Relaxed structures: W3Si5C8

One point defect at a time was put into W3Si5C8: C vacancy (site 6 of 8); C vacancy (site 8 of 8); W vacancy (site 1 of 3). The perfect cell has 64 atoms. Its lattice was held, and the atoms relaxed.

W3Si5C8 (Pm), relaxed in r2SCAN:
{"group": "Pm", "cell": {"a": 5.614, "b": 3.08, "c": 10.517, "beta": 92.11}, "sites": [["C", "1a", 0.1711, 0, 0.7688], ["C", "1a", 0.4646, 0, 0.0116], ["C", "1a", 0.5082, 0, 0.4913], ["C", "1a", 0.8146, 0, 0.2367], ["C", "1b", 0.0441, 0.5, 0.511], ["C", "1b", 0.3108, 0.5, 0.2519], ["C", "1b", 0.7188, 0.5, 0.7358], ["C", "1b", 0.9887, 0.5, 0.0035], ["Si", "1a", 0.1501, 0, 0.9461], ["Si", "1a", 0.4746, 0, 0.1901], ["Si", "1b", 0.0412, 0.5, 0.6885], ["Si", "1b", 0.3434, 0.5, 0.4361], ["Si", "1b", 0.9815, 0.5, 0.1852], ["W", "1a", 0.5014, 0, 0.6926], ["W", "1a", 0.8343, 0, 0.4312], ["W", "1b", 0.6526, 0.5, 0.9236]]}

W3Si5C8 (Pm), relaxed in PBEsol:
{"group": "Pm", "cell": {"a": 5.602, "b": 3.071, "c": 10.498, "beta": 92.04}, "sites": [["C", "1a", 0.172, 0, 0.7694], ["C", "1a", 0.4681, 0, 0.011], ["C", "1a", 0.5074, 0, 0.4911], ["C", "1a", 0.8147, 0, 0.238], ["C", "1b", 0.0421, 0.5, 0.5104], ["C", "1b", 0.3109, 0.5, 0.2513], ["C", "1b", 0.7174, 0.5, 0.7356], ["C", "1b", 0.9879, 0.5, 0.0043], ["Si", "1a", 0.1501, 0, 0.9466], ["Si", "1a", 0.4763, 0, 0.1904], ["Si", "1b", 0.0409, 0.5, 0.6887], ["Si", "1b", 0.3422, 0.5, 0.4348], ["Si", "1b", 0.9822, 0.5, 0.1859], ["W", "1a", 0.4992, 0, 0.6907], ["W", "1a", 0.8352, 0, 0.4322], ["W", "1b", 0.6535, 0.5, 0.9233]]}

A neutral C vacancy (site 6 of 8) in W3Si5C8 (Pm), 64-atom cell, relaxed in r2SCAN:
63
Lattice="-5.6133 6.1591 -0.1057 -5.6133 -6.1591 -0.1057 -5.4231 0 10.4098" pbc="T T T"
C -5.631 1.54 0.003
Si -10.378 -0.026 0.415
Si -4.765 -3.053 0.521
Si -4.746 0.001 0.507
Si -4.746 3.078 0.507
W -7.557 -1.62 0.669
W -7.678 1.54 0.661
W -1.888 1.54 0.67
W -1.944 -1.46 0.774
C -10.275 -0.012 2.277
C -4.662 -3.068 2.382
C -4.544 -0.059 2.375
C -4.544 3.138 2.375
C -7.185 -4.619 2.53
C -7.157 -1.66 2.661
C -6.978 1.54 2.714
C -7.157 4.739 2.661
W -8.264 0.022 2.857
W -8.264 3.058 2.857
Si -10.971 1.54 2.974
Si -10.984 -1.523 3.128
W -8.356 -3.173 3.188
Si -5.371 -1.557 3.234
Si -5.224 1.54 3.175
W -2.743 0.093 3.293
C -10.901 1.54 4.828
Si -9.082 1.54 4.894
C -10.947 -1.53 5.009
C -5.105 1.54 5.007
C -5.334 -1.55 5.115
C -8.262 -0.065 5.096
C -8.262 3.145 5.096
C -13.881 -0.052 5.169
C -8.268 -3.027 5.275
Si -9.108 -4.619 5.824
Si -9.248 -1.488 5.782
W -12.043 0.148 5.815
W -6.452 0.205 5.82
W -6.452 2.875 5.82
Si -9.248 4.567 5.782
W -6.43 -3.227 5.92
C -9.314 -4.619 7.722
C -9.339 -1.403 7.693
C -9.339 4.483 7.693
C -12.048 -3.066 7.771
C -12.173 -0.02 7.835
C -12.173 3.1 7.835
C -6.434 -0.014 7.877
Si -11.13 -4.619 8.324
Si -14.059 -0.072 8.285
Si -8.446 -3.008 8.391
Si -11.152 -1.508 8.376
Si -8.307 0.149 8.352
Si -8.307 2.93 8.352
Si -11.152 4.587 8.376
Si -11.772 1.54 8.735
C -14.083 -0.083 10.14
C -11.066 -4.619 10.237
C -8.47 -2.996 10.246
C -8.428 0.047 10.213
C -8.428 3.033 10.213
C -11.111 -1.503 10.282
C -11.111 4.583 10.282

A neutral C vacancy (site 6 of 8) in W3Si5C8 (Pm), 64-atom cell, relaxed in PBEsol:
63
Lattice="-5.6012 6.1427 -0.1016 -5.6012 -6.1427 -0.1016 -5.4187 0 10.3951" pbc="T T T"
C -5.64 1.536 0.005
Si -10.36 -0.021 0.42
Si -4.758 -3.051 0.521
Si -4.729 0.002 0.497
Si -4.729 3.069 0.497
W -7.532 -1.613 0.65
W -7.649 1.536 0.654
W -1.931 -1.459 0.752
W -1.895 1.536 0.758
C -10.263 0.001 2.283
C -4.662 -3.072 2.385
C -4.53 -0.038 2.358
C -4.53 3.11 2.358
C -7.24 -4.607 2.649
C -7.117 -1.601 2.62
C -6.986 1.536 2.639
C -7.117 4.672 2.62
W -8.29 0.02 2.915
W -8.29 3.051 2.915
Si -11.001 1.536 3.008
Si -10.932 -1.538 3.115
W -8.338 -3.053 3.185
Si -5.331 -1.534 3.217
Si -5.235 1.536 3.178
W -2.737 -0.018 3.287
C -10.939 1.536 4.887
Si -9.101 1.536 4.947
C -10.918 -1.566 4.995
C -5.141 1.536 5.02
C -5.317 -1.506 5.097
C -8.246 -0.068 5.085
C -8.246 3.14 5.085
C -13.841 -0.023 5.163
C -8.239 -3.048 5.265
Si -9.122 -4.607 5.833
Si -9.211 -1.505 5.773
W -11.992 0.033 5.784
W -6.436 0.152 5.821
W -6.436 2.919 5.821
Si -9.211 4.576 5.773
W -6.39 -3.105 5.886
C -9.294 -4.607 7.727
C -9.316 -1.394 7.679
C -9.316 4.466 7.679
C -12.02 -3.062 7.766
C -12.152 -0.025 7.803
C -12.152 3.096 7.803
C -6.419 -0.009 7.867
Si -11.109 -4.607 8.34
Si -14.025 -0.077 8.272
Si -8.292 0.164 8.336
Si -8.292 2.907 8.336
Si -8.423 -2.995 8.374
Si -11.125 -1.505 8.357
Si -11.125 4.576 8.357
Si -11.772 1.536 8.715
C -14.044 -0.086 10.135
C -8.443 -2.985 10.237
C -8.401 0.061 10.205
C -8.401 3.011 10.205
C -11.071 -4.607 10.255
C -11.086 -1.501 10.257
C -11.086 4.572 10.257

A neutral C vacancy (site 8 of 8) in W3Si5C8 (Pm), 64-atom cell, relaxed in r2SCAN:
63
Lattice="-5.6133 6.1591 -0.1057 -5.6133 -6.1591 -0.1057 -5.4231 0 10.4098" pbc="T T T"
C -5.619 -1.521 -0.089
C -5.619 1.521 -0.089
Si -10.355 0 0.379
Si -4.757 -3.093 0.502
Si -4.757 3.093 0.502
W -7.535 -1.616 0.683
W -2.047 -1.314 0.656
Si -4.742 0 0.653
W -2.047 1.314 0.656
W -7.535 1.616 0.683
C -10.162 0 2.261
C -4.617 -3.088 2.383
C -4.617 3.088 2.383
C -7.015 -4.686 2.454
C -4.861 0 2.529
C -7.015 4.686 2.454
C -7.223 -1.696 2.698
C -7.223 1.696 2.698
W -8.262 0 2.894
W -8.338 -3.344 3.042
Si -10.923 -1.516 3.039
W -2.923 0 3.026
Si -10.923 1.516 3.039
W -8.338 3.344 3.042
Si -5.432 -1.622 3.245
Si -5.432 1.622 3.245
C -10.89 -1.491 4.903
C -10.89 1.491 4.903
C -5.377 -1.629 5.145
C -8.278 0 5.096
C -5.377 1.629 5.145
C -8.319 -3.095 5.16
C -2.751 0 5.204
C -8.319 3.095 5.16
Si -9.19 -1.516 5.726
W -12.134 0 5.739
Si -9.19 1.516 5.726
Si -9.209 -4.626 5.78
W -6.424 0 5.811
Si -9.209 4.626 5.78
W -6.47 -3.232 5.878
W -6.47 3.232 5.878
C -9.287 -4.622 7.706
C -9.285 -1.519 7.679
C -9.285 1.519 7.679
C -9.287 4.622 7.706
C -12.072 -3.066 7.804
C -12.088 0 7.804
C -6.395 0 7.815
C -12.072 3.066 7.804
Si -13.975 0 8.299
Si -11.107 -4.617 8.382
Si -8.384 -3.065 8.365
Si -11.121 -1.517 8.393
Si -8.299 0 8.372
Si -11.121 1.517 8.393
Si -8.384 3.065 8.365
Si -11.107 4.617 8.382
C -8.442 -3.014 10.223
C -13.999 0 10.195
C -8.442 3.014 10.223
C -11.093 -4.628 10.281
C -11.093 4.628 10.281

A neutral C vacancy (site 8 of 8) in W3Si5C8 (Pm), 64-atom cell, relaxed in PBEsol:
63
Lattice="-5.6012 6.1427 -0.1016 -5.6012 -6.1427 -0.1016 -5.4187 0 10.3951" pbc="T T T"
C -5.607 -1.515 -0.094
C -5.607 1.515 -0.094
Si -10.341 0 0.385
Si -4.751 -3.09 0.503
Si -4.751 3.09 0.503
Si -4.695 0 0.632
W -7.511 -1.597 0.668
W -2.031 -1.322 0.657
W -2.031 1.322 0.657
W -7.511 1.597 0.668
C -10.14 0 2.261
C -4.605 -3.08 2.38
C -4.605 3.08 2.38
C -7.021 -4.669 2.455
C -4.809 0 2.51
C -7.021 4.669 2.455
C -7.213 -1.676 2.67
C -7.213 1.676 2.67
W -8.26 0 2.956
W -2.876 0 3.048
W -8.337 -3.295 3.07
Si -10.905 -1.513 3.055
Si -10.905 1.513 3.055
W -8.337 3.295 3.07
Si -5.415 -1.605 3.233
Si -5.415 1.605 3.233
C -10.887 -1.493 4.922
C -10.887 1.493 4.922
C -5.364 -1.612 5.127
C -8.28 0 5.101
C -5.364 1.612 5.127
C -8.309 -3.08 5.156
C -2.74 0 5.194
C -8.309 3.08 5.156
Si -9.182 -1.512 5.746
W -12.102 0 5.731
Si -9.182 1.512 5.746
Si -9.199 -4.614 5.778
W -6.423 0 5.804
Si -9.199 4.614 5.778
W -6.456 -3.187 5.86
W -6.456 3.187 5.86
C -9.278 -4.609 7.697
C -9.272 -1.513 7.686
C -9.272 1.513 7.686
C -9.278 4.609 7.697
C -12.056 -3.06 7.79
C -12.068 0 7.783
C -6.4 0 7.809
C -12.056 3.06 7.79
Si -13.951 0 8.279
Si -11.098 -4.607 8.367
Si -8.366 -3.06 8.352
Si -11.1 -1.518 8.378
Si -8.281 0 8.388
Si -11.1 1.518 8.378
Si -8.366 3.06 8.352
Si -11.098 4.607 8.367
C -8.416 -3.018 10.221
C -13.968 0 10.183
C -8.416 3.018 10.221
C -11.088 -4.616 10.266
C -11.088 4.616 10.266

A neutral W vacancy (site 1 of 3) in W3Si5C8 (Pm), 64-atom cell, relaxed in r2SCAN:
63
Lattice="-5.6133 6.1591 -0.1057 -5.6133 -6.1591 -0.1057 -5.4231 0 10.4098" pbc="T T T"
Si -10.342 -0.022 0.404
Si -4.728 -3.057 0.509
W -7.507 -1.454 0.549
Si -4.745 0.049 0.48
Si -4.745 3.03 0.48
W -1.894 -1.625 0.655
W -1.85 1.54 0.801
C -10.314 -0.045 2.271
C -4.701 -3.035 2.376
C -4.651 -0.002 2.385
C -4.651 3.082 2.385
C -7.25 -1.27 2.574
C -7.25 4.349 2.574
C -7.199 -4.619 2.76
W -8.339 -2.977 2.852
C -7.155 1.54 2.918
W -2.726 -0.103 2.958
Si -10.969 1.54 3.01
Si -11.063 -1.567 3.074
Si -5.45 -1.512 3.18
Si -5.35 1.54 3.153
W -8.473 0.159 3.27
W -8.473 2.921 3.27
C -10.76 1.54 4.848
C -8.33 -3.006 5.022
C -10.995 -1.544 4.966
C -5.178 1.54 5.04
C -8.33 6.086 5.022
C -5.382 -1.535 5.071
C -8.301 -0.016 5.284
C -8.301 3.096 5.284
Si -9.046 -4.619 5.734
W -12.149 0.254 5.704
W -6.536 -3.333 5.81
Si -9.275 -1.555 5.754
W -6.39 0.11 5.849
Si -9.179 1.54 5.837
W -6.39 2.97 5.849
Si -9.275 4.635 5.754
C -9.268 -4.619 7.694
C -9.301 -1.55 7.686
C -9.328 1.54 7.722
C -9.301 4.63 7.686
C -12.073 -3.09 7.776
C -12.094 0.001 7.766
C -12.094 3.078 7.766
C -6.46 0.011 7.881
Si -11.127 -1.523 8.326
Si -13.96 0.006 8.277
Si -11.127 4.603 8.326
Si -11.108 -4.619 8.361
Si -8.347 -3.085 8.382
Si -8.381 0.007 8.368
Si -11.183 1.54 8.437
Si -8.381 3.072 8.368
C -14.07 -0.151 10.128
C -8.456 -2.929 10.234
C -11.056 -1.533 10.228
C -11.056 4.613 10.228
C -11.012 -4.619 10.281
C -8.346 0.015 10.273
C -10.966 1.54 10.259
C -8.346 3.064 10.273

A neutral W vacancy (site 1 of 3) in W3Si5C8 (Pm), 64-atom cell, relaxed in PBEsol:
63
Lattice="-5.6012 6.1427 -0.1016 -5.6012 -6.1427 -0.1016 -5.4187 0 10.3951" pbc="T T T"
Si -10.323 -0.02 0.401
Si -4.722 -3.051 0.502
Si -4.742 0.044 0.481
Si -4.742 3.028 0.481
W -7.503 -1.475 0.569
W -1.901 -1.596 0.671
W -1.856 1.536 0.801
C -10.27 -0.031 2.265
C -4.669 -3.04 2.367
C -4.614 -0.002 2.378
C -4.614 3.074 2.378
C -7.2 -1.289 2.584
C -7.2 4.36 2.584
C -7.201 -4.607 2.762
W -8.31 -2.961 2.919
C -7.14 1.536 2.891
W -2.708 -0.11 3.021
Si -10.949 1.536 3.018
Si -11.007 -1.551 3.076
Si -5.333 1.536 3.148
Si -5.406 -1.521 3.177
W -8.438 0.131 3.242
W -8.438 2.941 3.242
C -10.77 1.536 4.856
C -8.329 -3.002 5.041
C -10.985 -1.506 4.972
C -8.329 6.073 5.041
C -5.384 -1.565 5.074
C -5.211 1.536 5.058
C -8.282 -0.013 5.265
C -8.282 3.084 5.265
W -12.124 0.221 5.706
Si -9.046 -4.607 5.755
W -6.522 -3.293 5.808
Si -9.26 -1.54 5.763
W -6.376 0.061 5.824
Si -9.175 1.536 5.823
W -6.376 3.011 5.824
Si -9.26 4.611 5.763
C -9.262 -4.607 7.691
C -9.294 -1.541 7.683
C -9.32 1.536 7.708
C -9.294 4.613 7.683
C -12.062 -3.08 7.751
C -12.078 0.001 7.752
C -12.078 3.07 7.752
C -6.461 0.009 7.852
Si -11.095 -4.607 8.345
Si -11.116 -1.521 8.319
Si -13.939 0.002 8.265
Si -11.116 4.593 8.319
Si -8.338 -3.073 8.367
Si -8.368 0.009 8.351
Si -11.161 1.536 8.416
Si -8.368 3.062 8.351
C -14.036 -0.152 10.118
C -8.434 -2.919 10.219
C -11.055 -1.533 10.221
C -10.968 1.536 10.243
C -11.055 4.605 10.221
C -11.015 -4.607 10.259
C -8.338 0.027 10.255
C -8.338 3.044 10.255
